Relaxed structures: CuAl2Se4

In CuAl2Se4, one Se atom in 20 was replaced by S or As. All runs used one cell of 35 atoms, in which the atoms and the lattice relaxed.

CuAl2Se4 (I-42m), relaxed in HSE06 (our DFT code):
{"group": "I-42m", "cell": {"a": 5.258, "c": 11.866}, "sites": [["Al", "4d", 0, 0.5, 0.25], ["Cu", "2a", 0, 0, 0], ["Se", "8i", 0.2365, 0.2365, 0.623]]}

CuAl2Se4 (I-42m), relaxed in LDA (CP2K):
{"group": "I-42m", "cell": {"a": 5.196, "c": 11.416}, "sites": [["Al", "4d", 0, 0.5, 0.25], ["Cu", "2a", 0, 0, 0], ["Se", "8i", 0.2316, 0.2316, 0.6176]]}

S substituting for Se in CuAl2Se4 (I-42m), 1 in 20, relaxed in r2SCAN (our DFT code):
35
Lattice="2.6778 -7.9414 -5.8208 -2.6686 7.9323 -5.8043 7.9145 2.6167 5.8084" pbc="T T T"
Al 2.658 -0.006 -8.71
Al -0.009 2.62 -8.704
Se 1.273 -1.281 -7.226
Se 4.024 1.263 -7.219
Se 1.241 4.028 -7.221
Cu 2.648 -2.671 -5.813
Cu 2.638 2.649 -5.807
Se 4.055 -6.559 -4.404
Se 4.03 -1.277 -4.415
Se 6.534 1.222 -4.414
Se 1.257 1.256 -4.403
Se -1.282 4.026 -4.418
Se 4.019 4.017 -4.381
Se 1.26 6.538 -4.365
Al 5.296 -2.666 -2.924
Al 2.631 -0.031 -2.913
Al 7.932 -0.035 -2.926
Al 5.288 2.612 -2.903
Al 0.005 2.661 -2.916
Al 2.68 5.313 -2.859
S 3.935 6.595 -1.487
Se 9.218 -3.923 -1.427
Se 1.366 -1.405 -1.405
Se 6.676 -1.411 -1.42
Se 3.891 1.351 -1.414
Se 1.384 3.914 -1.404
Se 6.662 3.856 -1.392
Cu 5.216 5.321 -0.071
Cu 5.287 -0.026 -0.008
Se 9.18 -1.424 1.422
Se 6.661 1.335 1.434
Se 3.898 3.909 1.393
Al 7.884 -0.082 2.943
Al 5.271 2.635 2.9
Cu 7.91 2.62 5.804

S substituting for Se in CuAl2Se4 (I-42m), 1 in 20, relaxed in PBEsol (our DFT code):
35
Lattice="2.6479 -7.8469 -5.756 -2.639 7.8377 -5.7395 7.8193 2.5832 5.7437" pbc="T T T"
Al 2.627 -0.006 -8.612
Al -0.009 2.588 -8.605
Se 1.229 -1.239 -7.102
Se 4.005 1.218 -7.093
Se 1.193 4.012 -7.096
Cu 2.618 -2.639 -5.749
Cu 2.605 2.617 -5.749
Se 4.038 -6.452 -4.397
Se 4.013 -1.231 -4.409
Se 1.213 1.214 -4.399
Se 6.425 1.176 -4.409
Se -1.241 4.004 -4.414
Se 3.997 3.996 -4.375
Se 1.214 6.428 -4.357
Al 5.233 -2.636 -2.892
Al 2.601 -0.03 -2.882
Al 7.837 -0.037 -2.895
Al 0.003 2.628 -2.885
Al 5.224 2.578 -2.871
Al 2.645 5.248 -2.826
Se 9.077 -3.848 -1.367
Se 6.625 -1.425 -1.36
Se 3.816 1.363 -1.354
S 3.863 6.539 -1.426
Se 1.379 -1.411 -1.344
Se 1.393 3.836 -1.344
Se 6.611 3.777 -1.33
Cu 5.154 5.253 -0.081
Cu 10.461 -5.258 -0.016
Cu 5.224 -0.028 -0.009
Se 3.822 3.832 1.334
Se 9.043 -1.437 1.365
Se 6.612 1.345 1.377
Al 7.791 -0.081 2.913
Al 5.207 2.602 2.867

S substituting for Se in CuAl2Se4 (I-42m), 1 in 20, relaxed in HSE06 (our DFT code):
35
Lattice="2.6893 -7.894 -5.9285 -2.6781 7.8831 -5.9082 7.8465 2.5687 5.9131" pbc="T T T"
Al 2.643 -0.013 -8.863
Al -0.018 2.598 -8.856
Se 1.269 -1.284 -7.375
Se 3.996 1.237 -7.361
Se 1.188 4.021 -7.365
Cu 2.685 -7.877 -5.934
Cu 2.639 -2.686 -5.926
Cu 2.61 2.638 -5.921
Se 4.072 -6.503 -4.464
Se 4.007 -1.284 -4.482
Se 1.239 1.241 -4.474
Se 6.471 1.175 -4.481
Se -1.275 4.011 -4.484
Se 3.996 3.99 -4.442
Se 1.21 6.469 -4.422
Al 5.258 -2.669 -2.976
Al 7.875 -0.064 -2.986
Al 2.609 -0.042 -2.975
Al 0.001 2.643 -2.973
Al 5.253 2.572 -2.956
Al 2.645 5.268 -2.907
Se 9.156 -3.911 -1.474
Se 1.361 -1.397 -1.45
Se 6.644 -1.439 -1.466
Se 3.851 1.331 -1.463
S 3.871 6.541 -1.525
Se 6.625 3.777 -1.431
Se 1.383 3.856 -1.444
Cu 5.166 5.254 -0.077
Cu 5.248 -0.05 -0.014
Se 3.847 3.861 1.44
Se 9.091 -1.472 1.466
Se 6.618 1.315 1.477
Al 7.815 -0.112 2.997
Al 5.219 2.592 2.956

As substituting for Se in CuAl2Se4 (I-42m), 1 in 20, relaxed in r2SCAN (our DFT code):
35
Lattice="2.5435 -7.8747 -5.859 -2.5497 7.882 -5.8688 7.9374 2.7205 5.8657" pbc="T T T"
Cu -0.002 0.028 -11.69
Al 2.671 -0.052 -8.819
Al 0.013 2.68 -8.742
Se 1.275 -1.216 -7.273
Se 4.336 0.999 -7.338
Se 1.407 3.91 -7.244
Cu 2.654 -2.613 -5.854
Cu 2.8 2.501 -5.854
Se 1.269 6.501 -4.567
Se 1.301 1.248 -4.461
Se 4.044 4.041 -4.488
Se 3.927 -6.496 -4.358
Se 4.009 -1.258 -4.383
Se 6.558 1.399 -4.363
Se -1.25 4.022 -4.433
Al 0.012 2.617 -2.965
Al 2.618 5.297 -3.018
Al 5.249 -2.624 -2.859
Al 2.635 0.025 -2.908
Al 7.926 0.118 -2.877
Al 5.257 2.761 -2.897
Se 1.424 3.866 -1.48
As 3.829 6.814 -1.484
Se 9.102 -3.796 -1.441
Se 1.345 -1.34 -1.437
Se 6.644 -1.296 -1.408
Se 3.897 1.436 -1.419
Se 6.436 4.229 -1.413
Cu 5.269 0.072 0.012
Cu 5.073 5.53 0.107
Se 6.726 1.521 1.3
Se 9.185 -1.246 1.431
Se 3.908 3.887 1.468
Al 7.899 0.167 2.879
Al 5.379 2.648 2.891

As substituting for Se in CuAl2Se4 (I-42m), 1 in 20, relaxed in PBEsol (our DFT code):
35
Lattice="2.5109 -7.7807 -5.7897 -2.5214 7.7899 -5.804 7.8452 2.6876 5.8011" pbc="T T T"
Cu -0.012 0.025 -11.566
Al 2.632 -0.049 -8.717
Al 0.005 2.654 -8.649
Se 4.288 0.981 -7.213
Se 1.225 -1.164 -7.144
Se 1.369 3.881 -7.115
Cu 2.621 -2.576 -5.797
Cu 2.782 2.457 -5.794
Se 1.231 6.399 -4.553
Se 1.255 1.202 -4.456
Se 4.029 4.023 -4.488
Se 3.897 -6.395 -4.356
Se 3.99 -1.217 -4.378
Se 6.451 1.351 -4.358
Se -1.196 4.012 -4.424
Al 2.6 5.238 -2.979
Al 2.597 0.02 -2.877
Al 0.019 2.587 -2.93
Al 5.19 2.73 -2.868
Al 5.184 -2.591 -2.824
Al 7.834 0.121 -2.84
Se 8.963 -3.715 -1.379
Se 1.355 -1.363 -1.378
Se 3.824 1.439 -1.363
Se 1.448 3.791 -1.421
Se 6.368 4.169 -1.354
As 3.759 6.755 -1.414
Se 6.593 -1.306 -1.348
Cu 5.207 0.073 0.026
Cu 5.018 5.462 0.149
Se 6.671 1.53 1.249
Se 9.05 -1.254 1.367
Se 3.822 3.805 1.409
Al 7.798 0.158 2.852
Al 5.313 2.622 2.864

As substituting for Se in CuAl2Se4 (I-42m), 1 in 20, relaxed in HSE06 (our DFT code) (doubtful: this method may have relaxed the cell to another structure than the given one):
35
Lattice="2.5441 -7.8625 -6.0534 -2.4805 7.8061 -5.9476 7.8696 2.7611 5.9699" pbc="T T T"
Al 2.793 -0.175 -9.07
Al 0.064 2.577 -8.895
Se 4.558 0.78 -7.619
Se 1.431 -1.333 -7.492
Se 1.392 3.935 -7.463
Cu 2.562 -7.814 -6.004
Cu 2.78 -2.712 -6.015
Cu 2.452 2.868 -5.649
Se 1.266 6.371 -4.685
Se 4.143 4.1 -4.565
Se 4.038 -1.22 -4.518
Se 1.235 1.2 -4.536
Se 6.567 1.428 -4.453
Se 3.946 -6.492 -4.445
Al 2.664 5.268 -3.112
Al 5.231 -2.604 -2.987
Al 2.621 -0.003 -3.025
Al 7.923 0.128 -2.986
Al -0.003 2.539 -2.997
Al 5.302 2.792 -2.961
Se 8.977 -3.757 -1.565
Se 1.531 3.747 -1.554
As 3.799 6.844 -1.6
Se 1.315 -1.314 -1.536
Se 6.578 -1.238 -1.51
Se 3.853 1.463 -1.522
Se 6.449 4.199 -1.436
Cu 5.199 0.083 -0.023
Cu 4.998 5.52 0.141
Se 6.711 1.551 1.253
Se 9.162 -1.228 1.42
Se 3.861 3.854 1.543
Se 6.618 6.708 1.501
Al 7.866 0.204 2.845
Al 5.399 2.611 2.906

As substituting for Se in CuAl2Se4 (I-42m), 1 in 20, relaxed in LDA (CP2K):
35
Lattice="2.4997 -7.7316 -5.7308 -2.5121 7.7415 -5.7468 7.7931 2.6637 5.7442" pbc="T T T"
Cu -0.013 0.026 -11.45
Al 2.607 -0.045 -8.629
Al 0.004 2.633 -8.566
Se 1.203 -1.151 -7.072
Se 4.241 0.987 -7.135
Se 1.34 3.874 -7.044
Cu 2.595 -2.562 -5.737
Cu 2.757 2.453 -5.744
Se 1.212 6.352 -4.501
Se 1.238 1.189 -4.414
Se -1.18 3.993 -4.383
Se 4.008 4.005 -4.436
Se 3.887 -6.345 -4.32
Se 3.969 -1.202 -4.339
Se 6.398 1.322 -4.322
Al 0.019 2.573 -2.9
Al 2.582 5.208 -2.941
Al 5.152 -2.572 -2.801
Al 2.578 0.019 -2.85
Al 7.78 0.111 -2.816
Al 5.159 2.7 -2.842
Se 8.903 -3.691 -1.361
Se 1.355 -1.363 -1.362
Se 1.439 3.764 -1.401
As 3.729 6.71 -1.39
Se 6.557 -1.31 -1.332
Se 3.789 1.435 -1.349
Se 6.363 4.096 -1.334
Cu 5.171 0.07 0.027
Cu 5.008 5.401 0.135
Se 6.63 1.518 1.245
Se 8.978 -1.264 1.359
Se 3.789 3.773 1.391
Al 7.742 0.147 2.833
Al 5.272 2.605 2.837
